Relaxed structures: La3NiSn

In La3NiSn, one Sn atom in 6 was replaced by Cd or Pb. All runs used one cell of 30 atoms, in which the atoms and the lattice relaxed.

La3NiSn (P63/mmc), relaxed in PBEsol (our DFT code):
{"group": "P6_3/mmc", "cell": {"a": 7.397, "c": 5.703}, "sites": [["La", "6h", 0.1846, 0.3693, 0.75], ["Ni", "2a", 0, 0, 0], ["Sn", "2c", "1/3", "2/3", 0.25]]}

La3NiSn (P63/mmc), relaxed in BEEF-vdW (VASP):
{"group": "P6_3/mmc", "cell": {"a": 7.605, "c": 5.84}, "sites": [["La", "6h", 0.1831, 0.3662, 0.75], ["Ni", "2a", 0, 0, 0], ["Sn", "2c", "1/3", "2/3", 0.25]]}

La3NiSn (P63/mmc), relaxed in HSE06 (our DFT code):
{"group": "P6_3/mmc", "cell": {"a": 7.662, "c": 5.641}, "sites": [["La", "6h", 0.1828, 0.3657, 0.75], ["Ni", "2a", 0, 0, 0], ["Sn", "2c", "1/3", "2/3", 0.25]]}

Cd substituting for Sn in La3NiSn (P63/mmc), 1 in 6, relaxed in r2SCAN (our DFT code):
{"group": "R32", "cell": {"a": 13.66, "c": 16.15}, "sites": [["Cd", "3a", 0, 0, 0], ["La", "9d", 0, 0.4929, 0], ["La", "9e", 0, 0.8543, 0.5], ["La", "18f", 0.033, 0.4972, 0.3523], ["La", "18f", 0.0497, 0.8738, 0.1515], ["Ni", "18f", 0.0008, 0.6686, 0.0853], ["Sn", "6c", 0, 0, 0.3208], ["Sn", "9e", 0, 0.3013, 0.5]]}

Cd substituting for Sn in La3NiSn (P63/mmc), 1 in 6, relaxed in PBEsol (our DFT code):
{"group": "R32", "cell": {"a": 13.321, "c": 16.05}, "sites": [["Cd", "3b", 0, 0, 0.5], ["La", "9d", 0, 0.8546, 0], ["La", "9e", 0, 0.4869, 0.5], ["La", "18f", 0.0292, 0.4951, 0.849], ["La", "18f", 0.0463, 0.8741, 0.6553], ["Ni", "18f", 0.0001, 0.6675, 0.5847], ["Sn", "6c", 0, 0, 0.1762], ["Sn", "9d", 0, 0.3053, 0]]}

Cd substituting for Sn in La3NiSn (P63/mmc), 1 in 6, relaxed in BEEF-vdW (VASP):
{"group": "R32", "cell": {"a": 13.757, "c": 16.267}, "sites": [["Cd", "3a", 0, 0, 0], ["La", "9d", 0, 0.4892, 0], ["La", "9e", 0, 0.8532, 0.5], ["La", "18f", 0.0299, 0.496, 0.3532], ["La", "18f", 0.0518, 0.8771, 0.154], ["Ni", "18f", 0.001, 0.6653, 0.7516], ["Sn", "6c", 0, 0, 0.3227], ["Sn", "9e", 0, 0.3002, 0.5]]}

Cd substituting for Sn in La3NiSn (P63/mmc), 1 in 6, relaxed in HSE06 (our DFT code):
{"group": "R32", "cell": {"a": 13.733, "c": 16.091}, "sites": [["Cd", "3b", 0, 0, 0.5], ["La", "9d", 0, 0.8521, 0], ["La", "9e", 0, 0.4936, 0.5], ["La", "18f", 0.0333, 0.4977, 0.8541], ["La", "18f", 0.0529, 0.8761, 0.6512], ["Ni", "18f", 0.0001, 0.6643, 0.2513], ["Sn", "6c", 0, 0, 0.1795], ["Sn", "9d", 0, 0.2984, 0]]}

Pb substituting for Sn in La3NiSn (P63/mmc), 1 in 6, relaxed in r2SCAN (our DFT code) (doubtful: the cells may differ in a second way, such as a distortion that only some of them made, so their differences needn't come from the stated change):
{"group": "R32", "cell": {"a": 13.046, "c": 17.661}, "sites": [["La", "9d", 0, 0.8427, 0], ["La", "9e", 0, 0.4784, 0.5], ["La", "18f", 0.0001, 0.8415, 0.6671], ["La", "18f", 0.0045, 0.4816, 0.833], ["Ni", "18f", 0, 0.6661, 0.5719], ["Pb", "3b", 0, 0, 0.5], ["Sn", "6c", 0, 0, 0.1668], ["Sn", "9d", 0, 0.3339, 0]]}

Pb substituting for Sn in La3NiSn (P63/mmc), 1 in 6, relaxed in PBEsol (our DFT code) (doubtful: the cells may differ in a second way, such as a distortion that only some of them made, so their differences needn't come from the stated change):
{"group": "R32", "cell": {"a": 12.812, "c": 17.235}, "sites": [["La", "9d", 0, 0.4792, 0], ["La", "9e", 0, 0.8479, 0.5], ["La", "18f", 0.0011, 0.8474, 0.167], ["La", "18f", 0.0048, 0.4817, 0.3333], ["Ni", "18f", 0.0001, 0.6669, 0.4101], ["Pb", "3a", 0, 0, 0], ["Sn", "6c", 0, 0, 0.3332], ["Sn", "9e", 0, 0.3336, 0.5]]}

Pb substituting for Sn in La3NiSn (P63/mmc), 1 in 6, relaxed in BEEF-vdW (VASP) (doubtful: the cells may differ in a second way, such as a distortion that only some of them made, so their differences needn't come from the stated change):
{"group": "R32", "cell": {"a": 13.174, "c": 17.651}, "sites": [["La", "9d", 0, 0.4806, 0], ["La", "9e", 0, 0.8462, 0.5], ["La", "18f", 0.0002, 0.8451, 0.1672], ["La", "18f", 0.0055, 0.4831, 0.3332], ["Ni", "18f", 0, 0.6668, 0.5902], ["Pb", "3a", 0, 0, 0], ["Sn", "6c", 0, 0, 0.3331], ["Sn", "9e", 0, 0.3337, 0.5]]}
